Crystal record: WZrSe4 (Cmm2)

WZrSe4 was modelled from WMoSe4 (Cmm2) by replacing Mo by Zr.

VASP relaxed the cell in r2SCAN+rVV10, with PBE PAW potentials (Se, Zr_sv, W_sv), a 500 eV cutoff, Gaussian smearing of 0.1 eV. That geometry also served for the hybrid HSE06 (VASP) and RPA@r2SCAN (VASP). A copy was also relaxed with rev-vdW-DF2 (VASP).

Computing times, on virtual CPUs of a shared AMD EPYC server
Method | k-points | One run
r2SCAN+rVV10 (VASP) | 11×7×11 | 4.4 min on 2 CPUs
rev-vdW-DF2 (VASP) | 11×7×11 | 2.3 min on 2 CPUs
rSCAN (VASP) | 11×7×11 | 8.4 min on 1 CPU
HSE06 (VASP) | 10×6×10 | 42 min on 16 CPUs
RPA@r2SCAN (VASP) | n/a | 95 min on 16 CPUs
One run is the wall time to compute the 6-atom cell from scratch, at fixed geometry with those k-points, plus any analysis of its bands, orbitals and charges, which differs between methods. HSE06 (VASP) takes its exact exchange from every second k-point along each axis. The RPA's time for a cell covers about twenty starts of its program, on the primitive cell and several k-meshes, which count as one run.

The RPA's numerical error is about 5 meV per atom in a crystal with a clear gap and 15 in one without, or at times three times that, so it doesn't resolve smaller differences. HSE06 tends to make a metal's bands too wide and its moments too large, so a GGA is often nearer to measurement. The density of states is a broadened average over interpolated bands, and can be 20% or more from the value at the Fermi level itself.

The crystal is orthorhombic, Cmm2 (No. 35), with a = 3.469 Å, b = 13.207 Å, c = 6.088 Å. Its sites are Se 4e (0, 0.1317, 0.679), 4e (0, 0.3780, 0.154); Zr 2b (0, 1/2, 0.519); W 2a (0, 0, 0.988).

Property | Method and value
Formation energy (eV/atom) | r2SCAN+rVV10 gives −0.894, rev-vdW-DF2 gives −0.790, RPA@r2SCAN gives −0.861
Volume per atom (Å³) | r2SCAN+rVV10 gives 23.25, rev-vdW-DF2 gives 22.85
Density of states at E_F (states/eV per atom) | r2SCAN+rVV10 gives 0.44, HSE06 gives 0.22, rev-vdW-DF2 gives 0.57

It has no band gap in r2SCAN+rVV10, and the states at the Fermi level are mainly W d and Se p. It has none in HSE06 either. MN12-L in the program VASP has no result, as it failed a test of convergence.